Relaxed structures: K2BaMgP2O8

In K2BaMgP2O8, one P atom in 6 was replaced by Sn or Bi. All runs used one cell of 42 atoms, in which the atoms and the lattice relaxed.

K2BaMgP2O8 (P-3m1), relaxed in r2SCAN (VASP):
{"group": "P-3m1", "cell": {"a": 5.425, "c": 7.22}, "sites": [["Ba", "1b", 0, 0, 0.5], ["K", "2d", "1/3", "2/3", 0.1768], ["Mg", "1a", 0, 0, 0], ["O", "2d", "1/3", "2/3", 0.5381], ["O", "6i", 0.1784, 0.3568, 0.8227], ["P", "2d", "1/3", "2/3", 0.7488]]}

Sn substituting for P in K2BaMgP2O8 (P-3m1), 1 in 6, spin-polarized, relaxed in r2SCAN (VASP):
42
Lattice="5.5198 0.0441 7.2649 -2.7692 4.846 7.3012 -2.7578 -4.738 7.2345" pbc="T T T"
Ba 0.041 -0.196 3.663
O 0.013 1.4 5.768
O -1.437 -0.933 5.942
O 1.467 -0.924 6.024
Mg 0.006 -0.022 7.228
Mg 5.447 0.091 7.285
K -2.751 -1.582 8.334
O -0.021 -1.655 8.546
K 2.752 -1.562 8.548
O -1.48 0.904 8.486
O -1.301 -3.855 8.566
O 1.512 0.943 8.579
O 4.039 0.908 8.586
K 0.003 3.282 8.603
O -2.771 3.061 8.71
P -0.064 -3.095 9.128
P -2.745 1.558 9.075
P 2.787 1.672 9.104
O -2.71 1.461 10.631
O 2.794 1.702 10.632
O -0.164 -3.022 10.651
O -2.844 -0.874 10.684
Ba 0.124 0.134 10.914
O 2.823 -1.56 11.131
O -0.029 3.284 11.252
Sn -2.755 -1.461 12.582
P 2.79 -1.539 12.656
P -0.008 3.273 12.784
O 2.69 -2.983 13.202
O 1.578 -0.728 13.172
O -1.168 -0.602 13.223
K -0.006 -3.103 13.256
O -4.338 -0.646 13.297
K 2.777 1.678 13.252
O 0.081 1.822 13.304
O 1.205 4.069 13.313
K -2.75 1.652 13.356
Mg 0.108 0.098 14.525
O 0.036 -1.616 15.789
O 1.499 0.927 15.805
O -1.547 1 15.981
Ba -0.119 0.15 18.208

Sn substituting for P in K2BaMgP2O8 (P-3m1), 1 in 6, spin-polarized, relaxed in PBEsol (VASP):
42
Lattice="5.5236 0.0231 7.2406 -2.7777 4.8361 7.2677 -2.7446 -4.7328 7.2125" pbc="T T T"
Ba 0.073 -0.206 3.66
O 0.015 1.374 5.728
O -1.412 -0.946 5.914
O 1.474 -0.942 6.008
Mg 0.017 -0.027 7.208
Mg 5.46 0.057 7.259
K -2.743 -1.59 8.315
O -1.31 -3.863 8.533
O -0.025 -1.642 8.532
K 2.745 -1.587 8.514
O -1.466 0.905 8.459
K 0.018 3.289 8.541
O 1.497 0.923 8.561
O 4.041 0.874 8.57
O -2.773 3.074 8.664
P -2.743 1.563 9.033
P -0.102 -3.078 9.149
P 2.784 1.654 9.081
O -2.816 -0.796 10.633
O -2.723 1.499 10.602
O 2.786 1.714 10.617
O -0.322 -2.95 10.669
Ba 0.09 0.113 10.87
O 2.848 -1.595 11.06
O -0.057 3.262 11.17
Sn -2.73 -1.484 12.487
P 2.813 -1.574 12.593
P -0.007 3.244 12.711
O 2.705 -3.027 13.144
O 1.59 -0.754 13.106
K 0.011 -3.126 13.218
O -4.317 -0.674 13.236
O -1.16 -0.618 13.181
K 2.794 1.644 13.192
O 0.091 1.781 13.231
O 1.222 4.043 13.228
K -2.741 1.62 13.338
Mg 0.166 0.044 14.438
O 0.058 -1.623 15.725
O 1.5 0.9 15.738
O -1.564 0.998 16.059
Ba -0.041 0.086 18.14

Bi substituting for P in K2BaMgP2O8 (P-3m1), 1 in 6, relaxed in r2SCAN (VASP):
42
Lattice="5.5238 -0.006 7.2842 -2.7925 4.7861 7.3034 -2.7792 -4.7749 7.3011" pbc="T T T"
Ba 0.025 -0.1 3.671
O -1.491 -0.904 5.995
O 1.454 -0.908 6.057
O -0.034 1.44 6.127
Mg -0.014 -0.085 7.377
K -2.8 -1.551 8.383
O -1.292 -3.919 8.572
O -0.021 -1.724 8.647
K 2.765 -1.586 8.618
O 1.499 0.864 8.623
O 4.017 0.881 8.637
K -0.045 3.166 8.626
O -1.527 0.838 8.653
O -2.788 3.028 8.715
P -0.028 -3.201 9.121
P -2.795 1.545 9.206
P 2.754 1.626 9.152
O 0.05 -3.3 10.641
O -2.668 -2.078 10.686
O -2.803 1.474 10.732
O 2.701 1.646 10.679
Ba 0.192 0.174 10.966
O 2.727 -1.576 11.221
O -0.034 3.196 11.311
Bi -2.818 -1.565 12.545
P 2.734 -1.564 12.746
P -0.04 3.216 12.843
O -4.438 -0.626 13.198
O -1.202 -0.617 13.188
K -0.044 -3.153 13.349
O 2.641 -3.011 13.295
O 1.517 -0.763 13.28
K -2.813 1.644 13.346
K 2.73 1.615 13.39
O 0.051 1.774 13.385
O 1.172 4.02 13.373
Mg 2.651 -4.681 14.63
Mg 0.027 0.076 14.634
O -1.56 0.875 15.833
O -0.047 -1.703 15.885
O 1.451 0.853 15.928
Ba -0.322 0.132 18.244

Bi substituting for P in K2BaMgP2O8 (P-3m1), 1 in 6, relaxed in PBEsol (VASP):
42
Lattice="5.5241 -0.0053 7.2604 -2.785 4.777 7.2743 -2.7757 -4.7714 7.2741" pbc="T T T"
Ba 0.038 -0.108 3.667
O -1.474 -0.9 5.96
O 1.444 -0.903 6.022
O -0.027 1.449 6.108
Mg -0.011 -0.08 7.36
K -2.792 -1.545 8.352
O -1.294 -3.927 8.543
O -0.017 -1.714 8.64
K 2.768 -1.584 8.583
O -1.51 0.829 8.631
O 1.494 0.856 8.593
O 4.027 0.872 8.625
K -0.04 3.157 8.577
O -2.778 3.035 8.693
P -0.026 -3.205 9.104
P 2.754 1.624 9.133
P -2.786 1.541 9.189
O 0.053 -3.326 10.633
O -2.695 -2.173 10.622
O -2.788 1.467 10.725
O 2.677 1.646 10.669
Ba 0.231 0.218 10.937
O 2.72 -1.575 11.156
O -0.023 3.182 11.238
Bi -2.807 -1.566 12.46
P 2.737 -1.56 12.69
P -0.03 3.211 12.779
O -4.435 -0.621 13.108
O -1.182 -0.609 13.09
O 2.637 -3.014 13.246
O 1.518 -0.745 13.231
K -0.043 -3.145 13.31
K -2.805 1.634 13.305
O 0.07 1.762 13.331
O 1.187 4.028 13.31
K 2.748 1.618 13.353
Mg 2.661 -4.679 14.584
Mg 0.034 0.068 14.582
O -0.041 -1.693 15.832
O -1.541 0.862 15.778
O 1.451 0.846 15.888
Ba -0.336 0.137 18.183
